Relaxed structures: HfSbS4

In a sheet of HfSbS4, one S atom in 24 (next to 2 Hf and 1 Sb) was replaced by F or P. All runs used one cell of 36 atoms, in which the atoms and the in-plane lattice relaxed.

A sheet of HfSbS4, relaxed in r2SCAN:
36
Lattice="6.5085 -11.0109 0 6.5085 11.0109 0 0 0 16.0045" pbc="T T F"
S 8.607 -7.341 6.54
S 8.607 -3.67 6.54
S 2.098 0 6.54
S 8.607 0 6.54
S 8.607 3.67 6.54
S 8.607 7.341 6.54
S 5.44 -9.176 6.577
S 5.44 -5.505 6.577
S 5.44 -1.835 6.577
S 5.44 1.835 6.577
S 5.44 5.505 6.577
S 5.44 9.176 6.577
Hf 6.508 -7.341 8.002
Sb 3.254 -5.505 8.002
Hf 6.508 -3.67 8.002
Sb 3.254 -1.835 8.002
Sb 9.763 -1.835 8.002
Hf 0 0 8.002
Hf 6.508 0 8.002
Sb 3.254 1.835 8.002
Sb 9.763 1.835 8.002
Hf 6.508 3.67 8.002
Sb 3.254 5.505 8.002
Hf 6.508 7.341 8.002
S 7.577 -9.176 9.428
S 7.577 -5.505 9.428
S 7.577 -1.835 9.428
S 7.577 1.835 9.428
S 7.577 5.505 9.428
S 7.577 9.176 9.428
S 4.41 -7.341 9.465
S 4.41 -3.67 9.465
S 4.41 0 9.465
S 10.919 0 9.465
S 4.41 3.67 9.465
S 4.41 7.341 9.465

A sheet of HfSbS4, relaxed in PBEsol:
36
Lattice="6.4627 -10.8793 0 6.4627 10.8793 0 0 0 16.0045" pbc="T T F"
S 8.538 -7.253 6.533
S 8.538 -3.626 6.533
S 2.076 0 6.533
S 8.538 0 6.533
S 8.538 3.626 6.533
S 8.538 7.253 6.533
S 5.404 -9.066 6.571
S 5.404 -5.44 6.571
S 5.404 -1.813 6.571
S 5.404 1.813 6.571
S 5.404 5.44 6.571
S 5.404 9.066 6.571
Hf 6.463 -7.253 8.002
Sb 3.231 -5.44 8.002
Hf 6.463 -3.626 8.002
Sb 3.231 -1.813 8.002
Sb 9.694 -1.813 8.002
Hf 0 0 8.002
Hf 6.463 0 8.002
Sb 3.231 1.813 8.002
Sb 9.694 1.813 8.002
Hf 6.463 3.626 8.002
Sb 3.231 5.44 8.002
Hf 6.463 7.253 8.002
S 7.522 -9.066 9.434
S 7.522 -5.44 9.434
S 7.522 -1.813 9.434
S 7.522 1.813 9.434
S 7.522 5.44 9.434
S 7.522 9.066 9.434
S 4.387 -7.253 9.472
S 4.387 -3.626 9.472
S 4.387 0 9.472
S 10.85 0 9.472
S 4.387 3.626 9.472
S 4.387 7.253 9.472

A sheet of HfSbS4, relaxed in HSEsol:
36
Lattice="6.4526 -10.8575 0 6.4526 10.8575 0 0 0 16.0045" pbc="T T F"
S 5.38 -9.048 6.583
S 8.539 -7.238 6.553
S 5.38 -5.429 6.583
S 8.539 -3.619 6.553
S 5.38 -1.81 6.583
S 2.087 0 6.553
S 8.539 0 6.553
S 5.38 1.81 6.583
S 8.539 3.619 6.553
S 5.38 5.429 6.583
S 8.539 7.238 6.553
S 5.38 9.048 6.583
Hf 6.453 -7.238 8.002
Sb 3.226 -5.429 8.002
Hf 6.453 -3.619 8.002
Sb 3.226 -1.81 8.002
Sb 9.679 -1.81 8.002
Hf 0 0 8.002
Hf 6.453 0 8.002
Sb 3.226 1.81 8.002
Sb 9.679 1.81 8.002
Hf 6.453 3.619 8.002
Sb 3.226 5.429 8.002
Hf 6.453 7.238 8.002
S 7.525 -9.048 9.422
S 7.525 -5.429 9.422
S 7.525 -1.81 9.422
S 7.525 1.81 9.422
S 7.525 5.429 9.422
S 7.525 9.048 9.422
S 4.366 -7.238 9.452
S 4.366 -3.619 9.452
S 4.366 0 9.452
S 10.819 0 9.452
S 4.366 3.619 9.452
S 4.366 7.238 9.452

A sheet of HfSbS4, relaxed in HSE06:
36
Lattice="6.5014 -10.9669 0 6.5014 10.9669 0 0 0 16.0045" pbc="T T F"
S 8.604 -7.311 6.548
S 8.604 -3.656 6.548
S 2.102 0 6.548
S 8.604 0 6.548
S 8.604 3.656 6.548
S 8.604 7.311 6.548
S 5.424 -9.139 6.579
S 5.424 -5.483 6.579
S 5.424 -1.828 6.579
S 5.424 1.828 6.579
S 5.424 5.483 6.579
S 5.424 9.139 6.579
Hf 6.501 -7.311 8.002
Sb 3.251 -5.483 8.002
Hf 6.501 -3.656 8.002
Sb 3.251 -1.828 8.002
Sb 9.752 -1.828 8.002
Hf 0 0 8.002
Hf 6.501 0 8.002
Sb 3.251 1.828 8.002
Sb 9.752 1.828 8.002
Hf 6.501 3.656 8.002
Sb 3.251 5.483 8.002
Hf 6.501 7.311 8.002
S 7.579 -9.139 9.425
S 7.579 -5.483 9.425
S 7.579 -1.828 9.425
S 7.579 1.828 9.425
S 7.579 5.483 9.425
S 7.579 9.139 9.425
S 4.399 -7.311 9.456
S 4.399 -3.656 9.456
S 4.399 0 9.456
S 10.9 0 9.456
S 4.399 3.656 9.456
S 4.399 7.311 9.456

F substituting for S (next to 2 Hf and 1 Sb) in a sheet of HfSbS4, 1 in 24, relaxed in r2SCAN:
36
Lattice="6.5454 -10.9732 0 6.5454 10.9732 0 0 0 16.0045" pbc="T T F"
S 11.86 1.829 6.42
S 8.68 -7.359 6.549
S 5.471 -5.458 6.523
S 2.135 0.043 6.549
S 5.471 9.116 6.523
S 8.644 -3.644 6.567
S 5.526 -1.813 6.647
S 8.636 0.035 6.581
S 8.636 3.623 6.581
S 5.526 5.471 6.647
S 8.644 7.302 6.567
S 5.453 1.829 6.707
Hf 6.544 -10.971 7.807
Hf 6.544 -7.317 7.807
Sb 3.288 -5.485 8
Hf 6.559 -3.681 8.044
Sb 3.275 -1.825 8.032
Sb 9.833 -1.831 8
Sb 9.807 1.829 7.95
Sb 3.275 5.483 8.032
Hf 6.559 7.339 8.044
Sb 3.441 1.829 8.127
Hf 6.531 -0.046 8.17
Hf 6.531 3.704 8.17
F 7.129 -9.144 8.8
S 4.441 -7.402 9.383
S 7.532 -5.634 9.401
S 10.987 0.087 9.383
S 7.532 9.291 9.401
S 4.464 -3.724 9.482
S 7.684 -1.895 9.482
S 7.734 1.829 9.468
S 7.684 5.553 9.482
S 4.464 7.382 9.482
S 4.556 -0.077 9.635
S 4.556 3.735 9.635

F substituting for S (next to 2 Hf and 1 Sb) in a sheet of HfSbS4, 1 in 24, relaxed in PBEsol:
36
Lattice="6.4983 -10.8362 0 6.4983 10.8362 0 0 0 16.0045" pbc="T T F"
S 11.807 1.806 6.43
S 8.612 -7.251 6.533
S 5.437 -5.387 6.529
S 2.114 0.026 6.533
S 5.437 8.999 6.529
S 8.57 -3.602 6.565
S 5.47 -1.794 6.643
S 8.544 0.016 6.58
S 8.544 3.596 6.58
S 5.47 5.406 6.643
S 8.57 7.214 6.565
S 5.465 1.806 6.655
Hf 6.483 -7.227 7.828
Hf 12.982 0.003 7.828
Sb 3.265 -5.422 8.007
Sb 3.252 -1.808 8.033
Sb 9.763 -1.802 8.007
Sb 3.416 1.806 8.024
Sb 9.735 1.806 7.971
Sb 3.252 5.42 8.033
Hf 6.511 -3.627 8.054
Hf 6.511 7.239 8.054
Hf 6.492 -0.036 8.164
Hf 6.492 3.648 8.164
F 7.157 -9.03 8.814
S 4.451 -7.295 9.415
S 7.499 -5.551 9.408
S 10.949 0.071 9.415
S 7.499 9.163 9.408
S 4.432 -3.645 9.496
S 7.614 -1.864 9.495
S 7.638 1.806 9.495
S 7.614 5.476 9.495
S 4.432 7.257 9.496
S 4.478 -0.056 9.597
S 4.478 3.668 9.597

F substituting for S (next to 2 Hf and 1 Sb) in a sheet of HfSbS4, 1 in 24, relaxed in HSEsol:
36
Lattice="6.4849 -10.8633 0 6.4849 10.8633 0 0 0 16.0045" pbc="T T F"
S 11.709 1.811 6.435
S 8.58 -7.292 6.541
S 5.379 -5.395 6.528
S 11.864 -1.848 6.528
S 2.095 0.05 6.541
S 8.575 -3.576 6.58
S 8.599 0.017 6.602
S 8.599 3.604 6.602
S 8.575 7.197 6.58
S 5.493 -1.786 6.656
S 5.408 1.811 6.712
S 5.493 5.407 6.656
Hf 6.506 -7.242 7.799
Hf 0.021 -0.001 7.799
Sb 9.716 1.811 7.943
Sb 3.266 -5.419 8
Sb 9.709 -5.443 8.022
Hf 6.489 -3.641 8.048
Sb 3.224 -1.799 8.022
Sb 9.751 -1.823 8
Hf 6.489 7.263 8.048
Hf 6.461 -0.051 8.169
Sb 3.449 1.811 8.183
Hf 6.461 3.672 8.169
F 7.029 -9.053 8.798
S 7.427 -5.59 9.393
S 10.84 0.075 9.351
S 7.71 1.811 9.439
S 10.84 3.546 9.351
S 7.427 9.211 9.393
S 4.415 -3.731 9.474
S 7.651 -1.879 9.47
S 7.651 5.5 9.47
S 4.415 7.352 9.474
S 4.557 -0.057 9.654
S 4.557 3.678 9.654

F substituting for S (next to 2 Hf and 1 Sb) in a sheet of HfSbS4, 1 in 24, relaxed in HSE06:
36
Lattice="6.5581 -10.9664 0 6.5581 10.9664 0 0 0 16.0045" pbc="T T F"
S 11.833 1.828 6.423
S 8.627 -7.33 6.493
S 5.419 -5.443 6.525
S 11.978 -1.868 6.525
S 2.069 0.019 6.493
S 8.672 -3.609 6.581
S 8.721 0.009 6.597
S 8.721 3.647 6.597
S 8.672 7.265 6.581
S 5.575 -1.795 6.652
S 5.476 1.828 6.722
S 5.575 5.451 6.652
Hf 6.589 -7.313 7.785
Hf 0.031 0.002 7.785
Sb 9.835 1.828 7.938
Sb 3.318 -5.464 8.012
Sb 9.726 -5.514 7.964
Hf 6.524 -3.66 8.05
Sb 3.168 -1.797 7.964
Sb 9.876 -1.847 8.012
Hf 6.524 7.315 8.05
Hf 6.557 -0.057 8.152
Hf 6.557 3.712 8.152
Sb 3.621 1.828 8.35
F 7.08 -9.139 8.797
S 10.947 0.069 9.349
S 10.947 3.586 9.349
S 7.5 -5.647 9.391
S 7.821 1.828 9.428
S 7.5 9.302 9.391
S 4.455 -3.781 9.48
S 7.741 -1.902 9.47
S 7.741 5.558 9.47
S 4.455 7.436 9.48
S 4.68 -0.027 9.709
S 4.68 3.683 9.709

P substituting for S (next to 2 Hf and 1 Sb) in a sheet of HfSbS4, 1 in 24, relaxed in r2SCAN:
36
Lattice="6.4634 -11.0412 0 6.4634 11.0412 0 0 0 16.0045" pbc="T T F"
S 5.401 -5.52 6.549
S 8.568 -3.675 6.523
S 2.144 0.037 6.544
S 8.545 0.049 6.533
S 11.827 1.84 6.533
S 2.144 3.643 6.544
S 8.545 3.631 6.533
S 8.568 7.356 6.523
S 5.401 9.201 6.549
S 5.42 -1.819 6.561
S 5.42 5.499 6.561
S 5.273 1.84 6.685
Hf 6.509 -7.388 7.977
Sb 3.235 -5.524 7.987
Hf 6.466 -3.697 7.96
Sb 3.241 -1.835 8.006
Sb 9.698 -1.837 7.987
Hf 0.046 0.027 7.977
Hf 6.449 -0.006 8.019
Sb 9.708 1.84 7.97
Hf 6.449 3.687 8.019
Sb 3.241 5.516 8.006
Hf 6.466 7.378 7.96
Sb 3.115 1.84 8.179
S 4.376 -7.405 9.428
S 7.517 -5.504 9.41
S 4.385 -3.702 9.445
S 7.516 -1.848 9.416
S 10.839 0.044 9.428
S 7.58 1.84 9.415
S 7.516 5.528 9.416
S 4.385 7.382 9.445
S 7.517 9.184 9.41
S 4.386 -0.023 9.512
S 4.386 3.703 9.512
P 7.475 -9.201 9.562

P substituting for S (next to 2 Hf and 1 Sb) in a sheet of HfSbS4, 1 in 24, relaxed in PBEsol:
36
Lattice="6.4115 -10.9019 0 6.4115 10.9019 0 0 0 16.0045" pbc="T T F"
S 11.679 1.817 6.344
S 5.298 -5.384 6.495
S 8.496 -3.596 6.548
S 11.709 -1.884 6.495
S 2.214 0.041 6.485
S 2.214 3.593 6.485
S 8.496 7.23 6.548
S 5.418 -1.76 6.616
S 8.414 0.036 6.578
S 8.414 3.598 6.578
S 5.418 5.394 6.616
S 5.234 1.817 6.807
Hf 6.47 -7.272 7.69
Hf 0.059 0.004 7.69
Sb 9.648 1.817 7.935
Hf 6.418 -3.65 7.989
Sb 3.226 -1.823 8.026
Sb 9.607 -1.799 8.032
Sb 9.607 5.433 8.032
Sb 3.226 5.457 8.026
Hf 6.418 7.284 7.989
Hf 6.386 0 8.164
Hf 6.386 3.634 8.164
Sb 3.068 1.817 8.259
S 4.48 -7.34 9.346
S 7.414 -5.53 9.342
S 10.891 0.072 9.346
S 7.414 9.164 9.342
P 7.192 -9.085 9.441
S 4.363 -3.666 9.483
S 7.464 -1.865 9.499
S 7.593 1.817 9.493
S 7.464 5.499 9.499
S 4.363 7.3 9.483
S 4.328 -0.052 9.607
S 4.328 3.686 9.607

P substituting for S (next to 2 Hf and 1 Sb) in a sheet of HfSbS4, 1 in 24, relaxed in HSEsol:
36
Lattice="6.401 -10.9059 0 6.401 10.9059 0 0 0 16.0045" pbc="T T F"
S 5.331 -5.448 6.543
S 8.494 -3.619 6.536
S 2.143 0.055 6.544
S 11.672 1.818 6.52
S 2.143 3.58 6.544
S 8.494 7.254 6.536
S 5.331 9.083 6.543
S 5.374 -1.784 6.571
S 8.465 0.071 6.557
S 8.465 3.564 6.557
S 5.374 5.42 6.571
S 5.193 1.818 6.721
Hf 6.455 -7.294 7.939
Hf 0.054 0.023 7.939
Sb 3.204 -5.458 7.993
Hf 6.404 -3.653 7.954
Sb 3.209 -1.811 8.005
Sb 9.605 -1.813 7.993
Hf 6.383 -0.012 8.047
Sb 9.614 1.818 7.969
Hf 6.383 3.647 8.047
Sb 3.209 5.446 8.005
Hf 6.404 7.288 7.954
Sb 3.088 1.818 8.192
S 4.334 -7.337 9.405
S 7.439 -5.447 9.392
S 4.341 -3.665 9.431
S 7.453 -1.835 9.421
S 10.735 0.067 9.405
S 7.545 1.818 9.422
S 7.453 5.47 9.421
S 4.341 7.3 9.431
S 7.439 9.082 9.392
P 7.391 -9.088 9.546
S 4.335 -0.015 9.518
S 4.335 3.65 9.518

P substituting for S (next to 2 Hf and 1 Sb) in a sheet of HfSbS4, 1 in 24, relaxed in HSE06:
36
Lattice="6.449 -11.0187 0 6.449 11.0187 0 0 0 16.0045" pbc="T T F"
S 5.384 -5.506 6.541
S 8.557 -3.662 6.532
S 2.153 0.054 6.544
S 8.528 0.077 6.549
S 11.763 1.836 6.525
S 2.153 3.619 6.544
S 8.528 3.596 6.549
S 8.557 7.335 6.532
S 5.384 9.179 6.541
S 5.413 -1.806 6.567
S 5.413 5.479 6.567
S 5.235 1.836 6.709
Hf 6.498 -7.37 7.957
Sb 3.23 -5.512 7.987
Hf 6.451 -3.689 7.957
Sb 3.231 -1.827 8.004
Sb 9.679 -1.834 7.987
Hf 0.049 0.024 7.957
Hf 6.434 -0.015 8.041
Sb 9.686 1.836 7.971
Hf 6.434 3.688 8.041
Sb 3.231 5.5 8.004
Hf 6.451 7.362 7.957
Sb 3.119 1.836 8.181
S 4.361 -7.422 9.413
S 7.496 -5.499 9.401
S 4.37 -3.699 9.432
S 7.503 -1.851 9.422
S 10.81 0.076 9.413
S 7.595 1.836 9.423
S 7.503 5.524 9.422
S 4.37 7.372 9.432
S 7.496 9.172 9.401
S 4.366 -0.009 9.515
S 4.366 3.682 9.515
P 7.472 -9.182 9.552
